Fe2Pt3PdNi2 (Cmmm)

The starting structure is that of Ni3Fe (Pm-3m), with 1/2 of the Ni replaced by Pt and 1/6 of the Ni replaced by Pd in one ordered arrangement.

The DFT code relaxed the cell in PBE, with the DFT code's soft PAW datasets, plane waves to 420 eV, Gaussian smearing of 0.1 eV. A copy was also relaxed with the machine-learned potential SevenNet-0.

Computing times, on virtual CPUs of a shared Intel Xeon (Granite Rapids) server
Method | k-points | One run
PBE | 7×7×10 | 48 s on 16 CPUs
SevenNet-0 | n/a | under 1 s on 1 CPU
One run is the wall time to compute the 8-atom cell from scratch, at fixed geometry with those k-points, plus any analysis of its bands, orbitals and charges, which differs between methods.

The density of states is a broadened average over interpolated bands, and can be 20% or more from the value at the Fermi level itself. Bulk Fe2Pt3PdNi2 was computed with parallel spins. At its relaxed geometry under PBE, the lower of two antiparallel starts ends within 15 meV per magnetic atom, so the true order is left open.

The crystal is orthorhombic (Cmmm). Its primitive cell in JSON:
{"lattice_angstrom": [[3.675, -3.8604, 0.0], [3.675, 3.8604, 0.0], [0.0, 0.0, 3.869]], "species": ["Fe", "Fe", "Ni", "Ni", "Pd", "Pt", "Pt", "Pt"], "fractional": [[0.7497, 0.7497, 0.0], [0.2503, 0.2503, 0.0], [0.5, 0.0, 0.5], [0.0, 0.5, 0.5], [0.5, 0.5, 0.5], [0.7494, 0.2506, 0.0], [0.0, 0.0, 0.5], [0.2506, 0.7494, 0.0]]}

Method | Formation energy (eV/atom) | Bulk modulus (GPa) | Density of states within 0.4 eV of E_F (states/eV per atom)
PBE | −0.177 | n/a | 0.92
SevenNet-0 | −0.140 | 160 | n/a

The force field EAM disagrees on the bulk modulus, giving 205 GPa.

At 0 K, SevenNet-0 finds no imaginary vibration in a supercell of 64 atoms.